Relaxed structures: Au3Ag3Sn2

Biaxial strain was applied to Au3Ag3Sn2 in the (001) plane. Positive strain is tensile. Indices refer to the conventional cell of the ordered crystal (Amm2). On the hexagonal axes of the simpler crystal in which Ag and Au aren't told apart, (001) is of the type {10-10}. The atoms and the rest of the lattice relaxed, so that the only stress is the imposed one.

Au3Ag3Sn2 (Amm2), -1.2% biaxial strain in the (001) plane, relaxed in PBE:
{"group": "Amm2", "cell": {"a": 5.028, "b": 5.914, "c": 10.441}, "sites": [["Ag", "2a", 0, 0, 0.8376], ["Ag", "4e", 0.5, 0.2441, 0.9199], ["Au", "2b", 0.5, 0, 0.1698], ["Au", "4d", 0, 0.2499, 0.079], ["Sn", "2a", 0, 0, 0.3276], ["Sn", "2b", 0.5, 0, 0.6671]]}

Au3Ag3Sn2 (Amm2), -2.4% biaxial strain in the (001) plane, relaxed in PBE:
{"group": "Amm2", "cell": {"a": 4.967, "b": 5.842, "c": 10.656}, "sites": [["Ag", "2a", 0, 0, 0.8391], ["Ag", "4e", 0.5, 0.2459, 0.9203], ["Au", "2b", 0.5, 0, 0.1679], ["Au", "4d", 0, 0.2498, 0.5785], ["Sn", "2a", 0, 0, 0.3266], ["Sn", "2b", 0.5, 0, 0.6689]]}

Au3Ag3Sn2 (Amm2), -3.6% biaxial strain in the (001) plane, relaxed in PBE:
{"group": "Amm2", "cell": {"a": 4.906, "b": 5.77, "c": 10.896}, "sites": [["Ag", "2a", 0, 0, 0.8413], ["Ag", "4e", 0.5, 0.2475, 0.9205], ["Au", "2b", 0.5, 0, 0.1654], ["Au", "4d", 0, 0.2492, 0.578], ["Sn", "2a", 0, 0, 0.3256], ["Sn", "2b", 0.5, 0, 0.6707]]}

Au3Ag3Sn2 (Amm2), -3.6% biaxial strain in the (001) plane, other dimensions held, relaxed in PBE:
{"group": "Amm2", "cell": {"a": 4.906, "b": 5.77, "c": 10.283}, "sites": [["Ag", "2a", 0, 0, 0.8362], ["Ag", "4e", 0.5, 0.2456, 0.9197], ["Au", "2b", 0.5, 0, 0.169], ["Au", "4d", 0, 0.2496, 0.0791], ["Sn", "2a", 0, 0, 0.3289], ["Sn", "2b", 0.5, 0, 0.6684]]}
